Relaxed structures: LaOBr

Films of LaOBr were cut with (100) or (101) faces. Each has the bulk's composition, and bare surfaces. The in-plane lattice was held at the bulk's, and all atoms relaxed.

LaOBr (P4/nmm), relaxed in HSE06 (VASP) (doubtful: it relaxed to a cell whose proportions differ from the given one's by over 8%):
{"group": "P4/nmm", "origin": 2, "cell": {"a": 4.075, "c": 8.468}, "sites": [["Br", "2c", 0.25, 0.25, 0.334], ["La", "2c", 0.25, 0.25, 0.8566], ["O", "2a", 0.25, 0.75, 0]]}

The (100) surface of LaOBr (P4/nmm), 12.3 Å film, relaxed in r2SCAN (VASP):
18
Lattice="4.1378 0 0 0 7.6418 0 0 0 23.2753" pbc="T T F"
Br 2.069 4.874 6.403
O 0 0.537 6.544
La 2.069 1.525 6.729
La 0 6.566 8.349
O 2.069 0.111 8.494
Br 0 2.88 8.75
O 0 0.015 10.559
Br 2.069 5.017 10.568
La 2.069 1.209 10.691
La 0 6.433 12.584
Br 0 2.625 12.707
O 2.069 7.627 12.717
Br 2.069 4.762 14.525
O 0 7.531 14.781
La 2.069 1.076 14.926
La 0 6.116 16.547
O 2.069 7.104 16.731
Br 0 2.768 16.872

The (100) surface of LaOBr (P4/nmm), 12.3 Å film, relaxed in PBEsol (Quantum ESPRESSO):
18
Lattice="4.1156 0 0 0 7.3467 0 0 0 23.2753" pbc="T T F"
Br 2.058 4.664 6.404
O 0 0.462 6.578
La 2.058 1.448 6.74
La 0 6.247 8.395
O 2.058 0.085 8.532
Br 0 2.805 8.722
O 0 0.009 10.57
Br 2.058 4.75 10.592
La 2.058 1.2 10.685
La 0 6.147 12.59
Br 0 2.596 12.683
O 2.058 7.337 12.705
Br 2.058 4.542 14.553
O 0 7.262 14.743
La 2.058 1.099 14.881
La 0 5.899 16.535
O 2.058 6.884 16.697
Br 0 2.682 16.871

The (100) surface of LaOBr (P4/nmm), 12.3 Å film, relaxed in HSE06 (VASP):
18
Lattice="4.0751 0 0 0 8.4625 0 0 0 23.2753" pbc="T T F"
O 0 0.883 6.606
Br 2.038 5.768 6.639
La 2.038 1.855 6.903
La 0 7.584 8.315
O 2.038 0.328 8.526
Br 0 3.15 8.966
Br 2.038 5.845 10.437
O 0 0.08 10.568
La 2.038 1.273 10.786
La 0 7.19 12.489
O 2.038 8.383 12.707
Br 0 2.618 12.838
Br 2.038 5.313 14.31
O 0 8.134 14.75
La 2.038 0.878 14.96
La 0 6.608 16.372
Br 0 2.695 16.637
O 2.038 7.58 16.67

The (101) surface of LaOBr (P4/nmm), 14.3 Å film, relaxed in r2SCAN (VASP):
24
Lattice="8.6895 0 0 0 4.1378 0 0 0 26.7176" pbc="T T F"
La 5.545 2.069 6.699
O 6.353 0 7.067
Br 3.123 0 7.161
Br 0.06 2.069 8.31
O 5.488 2.069 8.895
La 6.67 0 9.44
La 3.404 2.069 10.057
O 4.455 0 10.608
Br 1.089 0 11.177
Br 6.87 2.069 11.964
O 3.48 2.069 12.431
La 4.537 0 12.998
La 1.454 2.069 13.72
O 2.511 0 14.287
Br 7.81 0 14.754
Br 4.902 2.069 15.541
O 1.536 2.069 16.109
La 2.586 0 16.66
La 8.01 2.069 17.277
O 0.502 0 17.823
Br 5.931 0 18.407
Br 2.867 2.069 19.556
O 8.327 2.069 19.65
La 0.445 0 20.019

The (101) surface of LaOBr (P4/nmm), 14.3 Å film, relaxed in PBEsol (Quantum ESPRESSO):
24
Lattice="8.4209 0 0 0 4.1156 0 0 0 26.7176" pbc="T T F"
La 5.507 2.058 6.759
Br 3.135 0 7.146
O 6.33 0 7.146
Br 0.266 2.058 8.432
O 5.419 2.058 8.942
La 6.573 0 9.507
La 3.314 2.058 10.067
O 4.363 0 10.617
Br 1.061 0 11.224
Br 6.725 2.058 11.995
O 3.384 2.058 12.427
La 4.429 0 12.999
La 1.377 2.058 13.719
O 2.422 0 14.29
Br 7.502 0 14.723
Br 4.744 2.058 15.494
O 1.443 2.058 16.1
La 2.491 0 16.651
La 7.653 2.058 17.211
O 0.386 0 17.775
Br 5.539 0 18.286
Br 2.671 2.058 19.572
O 7.896 2.058 19.572
La 0.298 0 19.958
